Relaxed structures: Pt2Al3

The amount of Zn in Pt2Al3 was varied, by putting it in place of one Pt atom in cells of 70, 45 and 30 atoms. In each cell the atoms and the lattice relaxed.

Pt2Al3 (P-3m1), relaxed in LDA (VASP):
{"group": "P-3m1", "cell": {"a": 4.185, "c": 5.156}, "sites": [["Al", "1a", 0, 0, 0], ["Al", "2d", "1/3", "2/3", 0.6466], ["Pt", "2d", "1/3", "2/3", 0.1647]]}

Pt2Al3 (P-3m1), relaxed in rMS-RPBEl (VASP):
{"group": "P-3m1", "cell": {"a": 4.227, "c": 5.189}, "sites": [["Al", "1a", 0, 0, 0], ["Al", "2d", "1/3", "2/3", 0.6474], ["Pt", "2d", "1/3", "2/3", 0.1632]]}

Zn substituting for Pt in Pt2Al3 (P-3m1), 3.57% Zn, relaxed in r2SCAN (our DFT code):
{"group": "P3", "cell": {"a": 11.154, "c": 10.372}, "sites": [["Al", "1a", 0, 0, 0.1796], ["Al", "1a", 0, 0, 0.6752], ["Al", "1b", "1/3", "2/3", 0.4984], ["Al", "1b", "1/3", "2/3", 0.9984], ["Al", "1c", "2/3", "1/3", 0.324], ["Al", "1c", "2/3", "1/3", 0.8233], ["Al", "3d", 0.0476, 0.8094, 0.4988], ["Al", "3d", 0.0488, 0.8045, 0.0111], ["Al", "3d", 0.0947, 0.6185, 0.3238], ["Al", "3d", 0.0952, 0.619, 0.8232], ["Al", "3d", 0.1435, 0.4286, 0.1765], ["Al", "3d", 0.1449, 0.4303, 0.6755], ["Al", "3d", 0.2381, 0.0478, 0.3222], ["Al", "3d", 0.2496, 0.0501, 0.8217], ["Al", "3d", 0.4298, 0.2861, 0.1761], ["Al", "3d", 0.43, 0.2881, 0.6754], ["Al", "3d", 0.4758, 0.0952, 0.5002], ["Al", "3d", 0.4759, 0.0957, 0.0008], ["Pt", "1a", 0, 0, 0.4174], ["Pt", "1c", "2/3", "1/3", 0.0833], ["Pt", "1c", "2/3", "1/3", 0.5823], ["Pt", "3d", 0.0951, 0.6161, 0.0835], ["Pt", "3d", 0.0954, 0.6187, 0.5821], ["Pt", "3d", 0.1421, 0.4273, 0.4165], ["Pt", "3d", 0.1432, 0.4283, 0.9168], ["Pt", "3d", 0.2317, 0.0465, 0.0772], ["Pt", "3d", 0.2372, 0.0475, 0.5843], ["Pt", "3d", 0.4278, 0.2847, 0.4163], ["Pt", "3d", 0.4286, 0.2862, 0.9166], ["Zn", "1a", 0, 0, 0.9222]]}

Zn substituting for Pt in Pt2Al3 (P-3m1), 3.57% Zn, relaxed in PBEsol (our DFT code):
{"group": "P3", "cell": {"a": 11.137, "c": 10.36}, "sites": [["Al", "1a", 0, 0, 0.1798], ["Al", "1a", 0, 0, 0.6759], ["Al", "1b", "1/3", "2/3", 0.4983], ["Al", "1b", "1/3", "2/3", 0.9984], ["Al", "1c", "2/3", "1/3", 0.3237], ["Al", "1c", "2/3", "1/3", 0.8231], ["Al", "3d", 0.0476, 0.8095, 0.4988], ["Al", "3d", 0.0487, 0.8048, 0.0106], ["Al", "3d", 0.0947, 0.6185, 0.3235], ["Al", "3d", 0.0952, 0.6189, 0.8229], ["Al", "3d", 0.1436, 0.4286, 0.1769], ["Al", "3d", 0.1449, 0.4304, 0.6758], ["Al", "3d", 0.2382, 0.0478, 0.3219], ["Al", "3d", 0.2492, 0.05, 0.8215], ["Al", "3d", 0.4297, 0.2861, 0.1765], ["Al", "3d", 0.43, 0.2881, 0.6757], ["Al", "3d", 0.4758, 0.0952, 0.5003], ["Al", "3d", 0.4758, 0.0957, 0.0009], ["Pt", "1a", 0, 0, 0.4183], ["Pt", "1c", "2/3", "1/3", 0.0824], ["Pt", "1c", "2/3", "1/3", 0.5815], ["Pt", "3d", 0.0951, 0.6161, 0.0827], ["Pt", "3d", 0.0954, 0.6187, 0.5813], ["Pt", "3d", 0.1421, 0.4274, 0.4173], ["Pt", "3d", 0.1433, 0.4282, 0.9176], ["Pt", "3d", 0.2321, 0.0465, 0.0767], ["Pt", "3d", 0.2372, 0.0476, 0.5834], ["Pt", "3d", 0.4279, 0.2848, 0.4171], ["Pt", "3d", 0.4286, 0.2863, 0.9174], ["Zn", "1a", 0, 0, 0.9225]]}

Zn substituting for Pt in Pt2Al3 (P-3m1), 3.57% Zn, relaxed in HSE06 (our DFT code):
{"group": "P3", "cell": {"a": 11.154, "c": 10.354}, "sites": [["Al", "1a", 0, 0, 0.1805], ["Al", "1a", 0, 0, 0.675], ["Al", "1b", "1/3", "2/3", 0.498], ["Al", "1b", "1/3", "2/3", 0.9977], ["Al", "1c", "2/3", "1/3", 0.3235], ["Al", "1c", "2/3", "1/3", 0.8227], ["Al", "3d", 0.0476, 0.8095, 0.4986], ["Al", "3d", 0.0489, 0.8041, 0.0132], ["Al", "3d", 0.0946, 0.6186, 0.3231], ["Al", "3d", 0.0951, 0.6189, 0.8226], ["Al", "3d", 0.1436, 0.429, 0.1772], ["Al", "3d", 0.1454, 0.4308, 0.676], ["Al", "3d", 0.2383, 0.0478, 0.3214], ["Al", "3d", 0.2514, 0.0504, 0.8206], ["Al", "3d", 0.4302, 0.2862, 0.1768], ["Al", "3d", 0.4303, 0.2885, 0.6759], ["Al", "3d", 0.4757, 0.0952, 0.5003], ["Al", "3d", 0.476, 0.0957, 0.001], ["Pt", "1a", 0, 0, 0.4186], ["Pt", "1c", "2/3", "1/3", 0.082], ["Pt", "1c", "2/3", "1/3", 0.5809], ["Pt", "3d", 0.0951, 0.616, 0.0821], ["Pt", "3d", 0.0953, 0.6187, 0.5807], ["Pt", "3d", 0.1421, 0.4274, 0.4178], ["Pt", "3d", 0.1433, 0.4281, 0.9182], ["Pt", "3d", 0.2317, 0.0465, 0.0754], ["Pt", "3d", 0.2373, 0.0476, 0.5827], ["Pt", "3d", 0.4278, 0.2847, 0.4176], ["Pt", "3d", 0.4286, 0.2861, 0.918], ["Zn", "1a", 0, 0, 0.9231]]}

Zn substituting for Pt in Pt2Al3 (P-3m1), 3.57% Zn, relaxed in HSE12s (our DFT code):
{"group": "P3", "cell": {"a": 11.137, "c": 10.336}, "sites": [["Al", "1a", 0, 0, 0.1806], ["Al", "1a", 0, 0, 0.6746], ["Al", "1b", "1/3", "2/3", 0.498], ["Al", "1b", "1/3", "2/3", 0.9977], ["Al", "1c", "2/3", "1/3", 0.3236], ["Al", "1c", "2/3", "1/3", 0.8228], ["Al", "3d", 0.0476, 0.8095, 0.4986], ["Al", "3d", 0.0489, 0.804, 0.0135], ["Al", "3d", 0.0946, 0.6186, 0.3231], ["Al", "3d", 0.0951, 0.6189, 0.8227], ["Al", "3d", 0.1436, 0.4291, 0.1772], ["Al", "3d", 0.1455, 0.4308, 0.676], ["Al", "3d", 0.2383, 0.0478, 0.3214], ["Al", "3d", 0.2516, 0.0504, 0.8205], ["Al", "3d", 0.4303, 0.2863, 0.1768], ["Al", "3d", 0.4304, 0.2886, 0.6758], ["Al", "3d", 0.4757, 0.0952, 0.5003], ["Al", "3d", 0.476, 0.0957, 0.001], ["Pt", "1a", 0, 0, 0.4186], ["Pt", "1c", "2/3", "1/3", 0.082], ["Pt", "1c", "2/3", "1/3", 0.5808], ["Pt", "3d", 0.0951, 0.616, 0.082], ["Pt", "3d", 0.0953, 0.6187, 0.5806], ["Pt", "3d", 0.1421, 0.4274, 0.4178], ["Pt", "3d", 0.1433, 0.4282, 0.9182], ["Pt", "3d", 0.2316, 0.0465, 0.0754], ["Pt", "3d", 0.2374, 0.0476, 0.5826], ["Pt", "3d", 0.4278, 0.2848, 0.4177], ["Pt", "3d", 0.4286, 0.2861, 0.918], ["Zn", "1a", 0, 0, 0.9232]]}

Zn substituting for Pt in Pt2Al3 (P-3m1), 5.56% Zn, relaxed in r2SCAN (our DFT code):
{"group": "R3m", "cell": {"a": 12.677, "c": 15.502}, "sites": [["Al", "3a", 0, 0, 0.2287], ["Al", "3a", 0, 0, 0.5623], ["Al", "3a", 0, 0, 0.8971], ["Al", "9b", 0.101, 0.5505, 0.3259], ["Al", "9b", 0.1108, 0.2216, 0.327], ["Al", "9b", 0.1109, 0.5554, 0.6591], ["Al", "9b", 0.2192, 0.4385, 0.4522], ["Al", "9b", 0.2219, 0.1109, 0.1114], ["Al", "9b", 0.222, 0.444, 0.1098], ["Al", "18c", 0.0003, 0.3309, 0.2277], ["Pt", "3a", 0, 0, 0.0558], ["Pt", "3a", 0, 0, 0.3893], ["Pt", "9b", 0.1084, 0.2168, 0.829], ["Pt", "9b", 0.1098, 0.2196, 0.5006], ["Pt", "9b", 0.1107, 0.2215, 0.166], ["Pt", "18c", 0.0005, 0.3337, 0.0552], ["Zn", "3a", 0, 0, 0.7266]]}

Zn substituting for Pt in Pt2Al3 (P-3m1), 5.56% Zn, relaxed in PBEsol (our DFT code):
{"group": "R3m", "cell": {"a": 12.658, "c": 15.482}, "sites": [["Al", "3a", 0, 0, 0.2305], ["Al", "3a", 0, 0, 0.5622], ["Al", "3a", 0, 0, 0.8961], ["Al", "9b", 0.1014, 0.5507, 0.6591], ["Al", "9b", 0.1108, 0.2216, 0.6601], ["Al", "9b", 0.1109, 0.5554, 0.9923], ["Al", "9b", 0.2194, 0.4388, 0.7853], ["Al", "9b", 0.222, 0.111, 0.4447], ["Al", "9b", 0.222, 0.444, 0.4431], ["Al", "18c", 0.0003, 0.331, 0.5613], ["Pt", "3a", 0, 0, 0.3897], ["Pt", "3a", 0, 0, 0.7232], ["Pt", "9b", 0.1086, 0.2172, 0.1619], ["Pt", "9b", 0.1098, 0.2195, 0.8334], ["Pt", "9b", 0.1107, 0.2215, 0.4987], ["Pt", "18c", 0, 0.3328, 0.7225], ["Zn", "3a", 0, 0, 0.0602]]}

Zn substituting for Pt in Pt2Al3 (P-3m1), 5.56% Zn, relaxed in HSE06 (our DFT code):
{"group": "R3m", "cell": {"a": 12.682, "c": 15.469}, "sites": [["Al", "3a", 0, 0, 0.2291], ["Al", "3a", 0, 0, 0.5621], ["Al", "3a", 0, 0, 0.8977], ["Al", "9b", 0.0994, 0.5497, 0.3251], ["Al", "9b", 0.1108, 0.2215, 0.3266], ["Al", "9b", 0.1108, 0.5554, 0.6586], ["Al", "9b", 0.2191, 0.4381, 0.4538], ["Al", "9b", 0.2217, 0.1109, 0.1115], ["Al", "9b", 0.222, 0.444, 0.1095], ["Al", "18c", 0.0004, 0.3304, 0.2281], ["Pt", "3a", 0, 0, 0.0568], ["Pt", "3a", 0, 0, 0.3902], ["Pt", "9b", 0.1084, 0.2167, 0.8277], ["Pt", "9b", 0.1097, 0.2195, 0.4994], ["Pt", "9b", 0.1107, 0.2215, 0.165], ["Pt", "18c", 0.0005, 0.3337, 0.0562], ["Zn", "3a", 0, 0, 0.7273]]}

Zn substituting for Pt in Pt2Al3 (P-3m1), 5.56% Zn, relaxed in HSE12s (our DFT code):
{"group": "R3m", "cell": {"a": 12.664, "c": 15.441}, "sites": [["Al", "3a", 0, 0, 0.2291], ["Al", "3a", 0, 0, 0.5619], ["Al", "3a", 0, 0, 0.8979], ["Al", "9b", 0.0992, 0.5496, 0.325], ["Al", "9b", 0.1108, 0.5554, 0.6586], ["Al", "9b", 0.1108, 0.2215, 0.3267], ["Al", "9b", 0.219, 0.438, 0.4539], ["Al", "9b", 0.2217, 0.1109, 0.1115], ["Al", "9b", 0.222, 0.444, 0.1095], ["Al", "18c", 0.0004, 0.3304, 0.228], ["Pt", "3a", 0, 0, 0.0568], ["Pt", "3a", 0, 0, 0.3902], ["Pt", "9b", 0.1083, 0.2167, 0.8276], ["Pt", "9b", 0.1098, 0.2196, 0.4993], ["Pt", "9b", 0.1107, 0.2214, 0.165], ["Pt", "18c", 0.0005, 0.3336, 0.0562], ["Zn", "3a", 0, 0, 0.7273]]}

Zn substituting for Pt in Pt2Al3 (P-3m1), 8.33% Zn, relaxed in r2SCAN (our DFT code):
{"group": "P31m", "cell": {"a": 7.327, "c": 10.325}, "sites": [["Al", "1a", 0, 0, 0.1803], ["Al", "1a", 0, 0, 0.6745], ["Al", "2b", "1/3", "2/3", 0.1754], ["Al", "2b", "1/3", "2/3", 0.6726], ["Al", "3c", 0, 0.3342, 0.4984], ["Al", "3c", 0, 0.3416, 0.0122], ["Al", "3c", 0, 0.6498, 0.8214], ["Al", "3c", 0, 0.6675, 0.3231], ["Pt", "1a", 0, 0, 0.4178], ["Pt", "2b", "1/3", "2/3", 0.4151], ["Pt", "2b", "1/3", "2/3", 0.9161], ["Pt", "3c", 0, 0.6678, 0.583], ["Pt", "3c", 0, 0.6774, 0.0774], ["Zn", "1a", 0, 0, 0.9227]]}

Zn substituting for Pt in Pt2Al3 (P-3m1), 8.33% Zn, relaxed in PBEsol (our DFT code):
{"group": "P31m", "cell": {"a": 7.315, "c": 10.315}, "sites": [["Al", "1a", 0, 0, 0.3247], ["Al", "1a", 0, 0, 0.8194], ["Al", "2b", "1/3", "2/3", 0.327], ["Al", "2b", "1/3", "2/3", 0.8242], ["Al", "3c", 0, 0.3326, 0.6773], ["Al", "3c", 0, 0.3492, 0.1788], ["Al", "3c", 0, 0.6588, 0.9884], ["Al", "3c", 0, 0.6658, 0.5017], ["Pt", "1a", 0, 0, 0.5812], ["Pt", "2b", "1/3", "2/3", 0.0832], ["Pt", "2b", "1/3", "2/3", 0.584], ["Pt", "3c", 0, 0.3229, 0.923], ["Pt", "3c", 0, 0.3322, 0.4179], ["Zn", "1a", 0, 0, 0.0771]]}

Zn substituting for Pt in Pt2Al3 (P-3m1), 8.33% Zn, relaxed in LDA (VASP):
{"group": "P31m", "cell": {"a": 7.276, "c": 10.264}, "sites": [["Al", "1a", 0, 0, 0.1804], ["Al", "1a", 0, 0, 0.6758], ["Al", "2b", "1/3", "2/3", 0.1757], ["Al", "2b", "1/3", "2/3", 0.6731], ["Al", "3c", 0, 0.3342, 0.4984], ["Al", "3c", 0, 0.341, 0.0111], ["Al", "3c", 0, 0.6513, 0.8214], ["Al", "3c", 0, 0.6675, 0.3227], ["Pt", "1a", 0, 0, 0.4187], ["Pt", "2b", "1/3", "2/3", 0.4159], ["Pt", "2b", "1/3", "2/3", 0.9167], ["Pt", "3c", 0, 0.6679, 0.5824], ["Pt", "3c", 0, 0.6772, 0.0771], ["Zn", "1a", 0, 0, 0.9227]]}

Zn substituting for Pt in Pt2Al3 (P-3m1), 8.33% Zn, relaxed in rMS-RPBEl (VASP):
{"group": "P31m", "cell": {"a": 7.348, "c": 10.348}, "sites": [["Al", "1a", 0, 0, 0.3254], ["Al", "1a", 0, 0, 0.8195], ["Al", "2b", "1/3", "2/3", 0.3274], ["Al", "2b", "1/3", "2/3", 0.8245], ["Al", "3c", 0, 0.3327, 0.6768], ["Al", "3c", 0, 0.3495, 0.1786], ["Al", "3c", 0, 0.6586, 0.9887], ["Al", "3c", 0, 0.6659, 0.5017], ["Pt", "1a", 0, 0, 0.5808], ["Pt", "2b", "1/3", "2/3", 0.0827], ["Pt", "2b", "1/3", "2/3", 0.5835], ["Pt", "3c", 0, 0.3233, 0.9232], ["Pt", "3c", 0, 0.3322, 0.4184], ["Zn", "1a", 0, 0, 0.0762]]}

Zn substituting for Pt in Pt2Al3 (P-3m1), 8.33% Zn, relaxed in HSE06 (our DFT code):
{"group": "P31m", "cell": {"a": 7.331, "c": 10.307}, "sites": [["Al", "1a", 0, 0, 0.181], ["Al", "1a", 0, 0, 0.6743], ["Al", "2b", "1/3", "2/3", 0.1762], ["Al", "2b", "1/3", "2/3", 0.6727], ["Al", "3c", 0, 0.3341, 0.4981], ["Al", "3c", 0, 0.3421, 0.0144], ["Al", "3c", 0, 0.6472, 0.8204], ["Al", "3c", 0, 0.6674, 0.3224], ["Pt", "1a", 0, 0, 0.4191], ["Pt", "2b", "1/3", "2/3", 0.4164], ["Pt", "2b", "1/3", "2/3", 0.9175], ["Pt", "3c", 0, 0.6676, 0.5813], ["Pt", "3c", 0, 0.6776, 0.0756], ["Zn", "1a", 0, 0, 0.9236]]}

Zn substituting for Pt in Pt2Al3 (P-3m1), 8.33% Zn, relaxed in HSE12s (our DFT code):
{"group": "P31m", "cell": {"a": 7.32, "c": 10.293}, "sites": [["Al", "1a", 0, 0, 0.1812], ["Al", "1a", 0, 0, 0.6739], ["Al", "2b", "1/3", "2/3", 0.1762], ["Al", "2b", "1/3", "2/3", 0.6725], ["Al", "3c", 0, 0.3341, 0.4981], ["Al", "3c", 0, 0.3424, 0.0148], ["Al", "3c", 0, 0.6468, 0.8203], ["Al", "3c", 0, 0.6673, 0.3224], ["Pt", "1a", 0, 0, 0.419], ["Pt", "2b", "1/3", "2/3", 0.4163], ["Pt", "2b", "1/3", "2/3", 0.9174], ["Pt", "3c", 0, 0.6675, 0.5813], ["Pt", "3c", 0, 0.6776, 0.0757], ["Zn", "1a", 0, 0, 0.9238]]}
